Relaxed structures: TiSnS4

In TiSnS4, every Ti atom was replaced by V, Zr or Hf. Each began in the structure of TiSnS4, and the atoms and the lattice relaxed within its symmetry.

ZrSnS4 (P-3m1), held on the lattice of TiSnS4, relaxed in PBE+D3(BJ):
{"group": "P-3m1", "cell": {"a": 3.533, "c": 11.368}, "sites": [["S", "2d", "1/3", "2/3", 0.1335], ["S", "2d", "1/3", "2/3", 0.6321], ["Sn", "1a", 0, 0, 0], ["Zr", "1b", 0, 0, 0.5]]}
